Relaxed structures: PbTiO3

The amount of Cl in PbTiO3 was varied, by putting it in place of one O atom (next to 1 Ti) in cells of 30, 20 and 10 atoms. In each cell the atoms and the lattice relaxed.

Cl substituting for O (next to 1 Ti) in PbTiO3 (P4mm), 5.56% Cl, spin-polarized, relaxed in PBEsol (VASP):
30
Lattice="3.8605 -3.8815 4.4813 3.8605 3.8815 4.4813 -3.8638 0 8.9656" pbc="T T T"
Pb 0.1 0.116 0.602
O 1.913 0.009 2.264
Ti 1.902 -1.941 2.676
Ti 1.966 1.941 2.694
O 1.876 -1.941 4.425
O 1.915 1.941 4.523
Pb 3.961 -0.116 5.083
Pb -0.037 -0.008 5.094
O 1.944 -0.034 6.542
Ti 1.971 1.941 6.48
O 3.873 1.941 6.602
O 3.897 -1.941 6.667
O 5.773 -0.009 6.745
O -1.927 0.002 6.762
Ti 1.9 -1.941 7.061
O 1.869 -1.941 8.825
Cl 1.807 1.941 8.874
Pb 3.824 0.008 9.575
Pb -0.061 -0.109 9.69
O 3.843 -1.941 11.049
O 5.805 0.034 11.023
O 1.934 -0.002 11.243
O 3.828 1.941 11.153
O 0.005 -1.941 11.28
O -0.01 1.941 11.308
Ti 1.977 -1.941 11.655
Ti 1.926 1.941 11.7
O 2.012 -1.941 13.426
O 2.002 1.941 13.467
Pb 3.799 0.109 14.172

Cl substituting for O (next to 1 Ti) in PbTiO3 (P4mm), 8.33% Cl, spin-polarized, relaxed in PBEsol (VASP):
{"group": "I4mm", "cell": {"a": 7.781, "c": 9.084}, "sites": [["Cl", "2a", 0, 0, 0.742], ["O", "2a", 0, 0, 0.2603], ["O", "4b", 0, 0.5, 0.2392], ["O", "8d", 0, 0.2469, 0.0026], ["O", "8d", 0, 0.2538, 0.4882], ["Pb", "8c", 0.249, 0.249, 0.8265], ["Ti", "2a", 0, 0, 0.0571], ["Ti", "2a", 0, 0, 0.4804], ["Ti", "4b", 0, 0.5, 0.0464]]}

Cl substituting for O (next to 1 Ti) in PbTiO3 (P4mm), 16.7% Cl, relaxed in PBEsol (VASP):
10
Lattice="3.95 -3.95 0 3.95 3.95 0 -3.95 0 4.5036" pbc="T T T"
O 1.975 1.975 0.083
Pb 0 0 0.715
Pb 3.95 0 0.715
Ti 1.975 1.975 2.068
O 1.975 -3.931 2.247
O 0.019 -1.975 2.247
O 3.931 -1.975 2.247
O 1.975 -0.019 2.247
Ti 1.975 -1.975 2.686
Cl 1.975 1.975 4.474

Cl substituting for O (next to 1 Ti) in PbTiO3 (P4mm), 16.7% Cl, relaxed in PBE (ABINIT):
10
Lattice="3.9932 -3.9932 0 3.9932 3.9932 0 -3.9932 0 4.5979" pbc="T T T"
O 1.997 1.997 0.076
Pb 0 0 0.752
Pb 3.993 0 0.752
Ti 1.997 1.997 2.11
O 1.997 -3.971 2.288
O 0.022 -1.997 2.288
O 3.971 -1.997 2.288
O 1.997 -0.022 2.288
Ti 1.997 -1.997 2.76
Cl 1.997 1.997 4.541
